Relaxed structures: MgScRhPt

Films of MgScRhPt with (110) faces were cut to different thicknesses. Each has the bulk's composition, and bare surfaces. The in-plane lattice was held at the bulk's, and all atoms relaxed.

The (110) surface of MgScRhPt (F-43m), 4.5 Å film, relaxed in r2SCAN:
8
Lattice="6.3501 0 0 0 4.4902 0 0 0 15.2328" pbc="T T F"
Mg 6.346 2.245 6.351
Sc 3.164 2.245 6.472
Pt 1.538 0 6.635
Rh 4.827 0 6.693
Rh 1.652 2.245 8.54
Pt 4.713 2.245 8.598
Sc 6.34 0 8.76
Mg 3.171 0 8.882

The (110) surface of MgScRhPt (F-43m), 4.5 Å film, relaxed in PBEsol:
8
Lattice="6.3153 0 0 0 4.4656 0 0 0 15.2328" pbc="T T F"
Mg 6.31 2.233 6.321
Sc 3.149 2.233 6.468
Pt 1.535 0 6.653
Rh 4.794 0 6.717
Rh 1.637 2.233 8.515
Pt 4.693 2.233 8.579
Sc 6.306 0 8.765
Mg 3.152 0 8.911

The (110) surface of MgScRhPt (F-43m), 6.7 Å film, relaxed in r2SCAN:
12
Lattice="6.3501 0 0 0 4.4902 0 0 0 17.4656" pbc="T T F"
Mg 0.002 2.245 6.304
Sc 3.185 2.245 6.499
Pt 1.561 0 6.6
Rh 4.787 0 6.629
Mg 3.168 0 8.733
Sc 6.338 0 8.733
Rh 1.604 2.245 8.733
Pt 4.746 2.245 8.733
Rh 4.787 0 10.837
Pt 1.561 0 10.866
Sc 3.185 2.245 10.966
Mg 0.002 2.245 11.162

The (110) surface of MgScRhPt (F-43m), 6.7 Å film, relaxed in PBEsol:
12
Lattice="6.3153 0 0 0 4.4656 0 0 0 17.4656" pbc="T T F"
Mg 0 2.233 6.293
Sc 3.166 2.233 6.517
Pt 1.552 0 6.611
Rh 4.762 0 6.648
Mg 3.148 0 8.733
Sc 6.307 0 8.733
Rh 1.593 2.233 8.733
Pt 4.725 2.233 8.733
Rh 4.762 0 10.818
Pt 1.552 0 10.855
Sc 3.166 2.233 10.949
Mg 0 2.233 11.173

The (110) surface of MgScRhPt (F-43m), 8.9 Å film, relaxed in r2SCAN:
16
Lattice="6.3501 0 0 0 4.4902 0 0 0 19.6984" pbc="T T F"
Mg 0.006 2.245 6.265
Sc 3.181 2.245 6.444
Pt 1.552 0 6.601
Rh 4.801 0 6.638
Mg 3.17 0 8.745
Sc 6.342 0 8.73
Rh 1.599 2.245 8.675
Pt 4.75 2.245 8.683
Pt 1.575 0 11.016
Rh 4.774 0 11.024
Sc 3.167 2.245 10.968
Mg 6.345 2.245 10.953
Rh 1.626 2.245 13.061
Pt 4.727 2.245 13.097
Sc 0.006 0 13.254
Mg 3.181 0 13.433

The (110) surface of MgScRhPt (F-43m), 8.9 Å film, relaxed in PBEsol:
16
Lattice="6.3153 0 0 0 4.4656 0 0 0 19.6984" pbc="T T F"
Mg 0.004 2.233 6.262
Sc 3.163 2.233 6.459
Pt 1.543 0 6.623
Rh 4.775 0 6.666
Sc 6.309 0 8.746
Rh 1.59 2.233 8.671
Pt 4.726 2.233 8.679
Mg 3.152 0 8.761
Mg 6.309 2.233 10.937
Pt 1.568 0 11.02
Rh 4.747 0 11.028
Sc 3.151 2.233 10.953
Rh 1.617 2.233 13.033
Pt 4.701 2.233 13.075
Sc 0.005 0 13.239
Mg 3.162 0 13.436
